Relaxed structures: Cs3Bi3Te2SSe3

In Cs3Bi3Te2SSe3, a fraction x of the Cs atoms was replaced by Rb. Every composition used one cell of 12 atoms with 3 of these sites, and the atoms and the lattice relaxed.

Cs3Bi3Te2SSe3 (Cm), relaxed in r2SCAN:
{"group": "Cm", "cell": {"a": 7.646, "b": 13.293, "c": 8.928, "beta": 107.03}, "sites": [["Bi", "2a", 0.3484, 0.5, 0.4863], ["Bi", "4b", 0.3296, 0.1608, 0.5017], ["Cs", "2a", 0.3003, 0, 0.9739], ["Cs", "4b", 0.3391, 0.3438, 0.9802], ["S", "2a", 0.097, 0, 0.3206], ["Se", "2a", 0.0533, 0.5, 0.6863], ["Se", "4b", 0.0631, 0.1758, 0.6825], ["Te", "4b", 0.0974, 0.3365, 0.2881]]}

Cs2RbBi3Te2SSe3 (P1), relaxed in PBEsol:
12
Lattice="-6.5353 -3.7636 0.0092 -0.0063 7.5383 -0.0413 -2.1913 -1.2077 -8.305" pbc="T T T"
Cs -4.223 2.473 -8.188
Cs -6.695 -1.295 -8.124
Rb -2.182 -1.134 -8.081
Se -6.534 3.726 -5.751
Se -4.328 0.02 -5.739
Se -2.25 3.884 -5.731
Bi -6.544 1.196 -4.157
Bi -4.45 -2.423 -4.129
Bi -2.095 1.346 -4.126
S -6.569 -1.228 -2.628
Te -2.152 -1.187 -2.355
Te -4.388 2.549 -2.373

CsRb2Bi3Te2SSe3 (Cm), relaxed in r2SCAN:
{"group": "Cm", "cell": {"a": 7.612, "b": 13.226, "c": 8.652, "beta": 106.84}, "sites": [["Bi", "2a", 0.3193, 0.5, 0.5129], ["Bi", "4b", 0.3352, 0.1606, 0.4982], ["Cs", "2a", 0.3717, 0, 0.0205], ["Rb", "4b", 0.3318, 0.3418, 0.0228], ["S", "2a", 0.0708, 0.5, 0.6871], ["Se", "2a", 0.1036, 0, 0.3058], ["Se", "4b", 0.1052, 0.3234, 0.3113], ["Te", "4b", 0.0665, 0.1667, 0.7184]]}

CsRb2Bi3Te2SSe3 (Cm), relaxed in PBEsol:
{"group": "Cm", "cell": {"a": 7.526, "b": 13.047, "c": 8.547, "beta": 106.68}, "sites": [["Bi", "2a", 0.3205, 0.5, 0.5048], ["Bi", "4b", 0.3392, 0.1598, 0.5019], ["Cs", "2a", 0.3651, 0, 0.0211], ["Rb", "4b", 0.3327, 0.3409, 0.0224], ["S", "2a", 0.0657, 0.5, 0.6886], ["Se", "2a", 0.0963, 0, 0.3061], ["Se", "4b", 0.1073, 0.3258, 0.3097], ["Te", "4b", 0.0683, 0.1678, 0.7196]]}

Rb3Bi3Te2SSe3 (Cm), relaxed in r2SCAN:
{"group": "Cm", "cell": {"a": 7.589, "b": 13.183, "c": 8.554, "beta": 107.52}, "sites": [["Bi", "2a", 0.3467, 0.5, 0.4894], ["Bi", "4b", 0.3286, 0.1608, 0.5008], ["Rb", "2a", 0.304, 0, 0.9741], ["Rb", "4b", 0.3376, 0.3432, 0.9797], ["S", "2a", 0.0967, 0, 0.311], ["Se", "2a", 0.0614, 0.5, 0.6954], ["Se", "4b", 0.0652, 0.1738, 0.6935], ["Te", "4b", 0.093, 0.3354, 0.2772]]}
